Relaxed structures: Li2CuClBr2

In Li2CuClBr2, every Li atom was replaced by Na or Au. Each began in the structure of Li2CuClBr2, and the atoms and the lattice relaxed within its symmetry.

Li2CuClBr2 (P3m1), unstable to distortion according to a learned potential, relaxed in PBE+D3(BJ) (VASP):
{"group": "P3m1", "cell": {"a": 3.745, "c": 8.995}, "sites": [["Br", "1b", "1/3", "2/3", 0.8309], ["Br", "1c", "2/3", "1/3", 0.1787], ["Cl", "1a", 0, 0, 0.5019], ["Cu", "1b", "1/3", "2/3", 0.3408], ["Li", "1a", 0, 0, 0.9973], ["Li", "1c", "2/3", "1/3", 0.6504]]}

Na2CuClBr2 (P3m1), unstable to distortion according to a learned potential, relaxed in PBE+D3(BJ) (VASP):
{"group": "P3m1", "cell": {"a": 3.968, "c": 9.626}, "sites": [["Br", "1b", "1/3", "2/3", 0.8306], ["Br", "1c", "2/3", "1/3", 0.2009], ["Cl", "1a", 0, 0, 0.4821], ["Cu", "1b", "1/3", "2/3", 0.3349], ["Na", "1a", 0, 0, 0.01], ["Na", "1c", "2/3", "1/3", 0.6415]]}

Au2CuClBr2 (P3m1), unstable to distortion according to a learned potential, relaxed in PBE+D3(BJ) (VASP):
{"group": "P3m1", "cell": {"a": 3.716, "c": 10.366}, "sites": [["Au", "1a", 0, 0, 0.0072], ["Au", "1c", "2/3", "1/3", 0.6553], ["Br", "1b", "1/3", "2/3", 0.8287], ["Br", "1c", "2/3", "1/3", 0.1958], ["Cl", "1a", 0, 0, 0.4706], ["Cu", "1b", "1/3", "2/3", 0.3424]]}
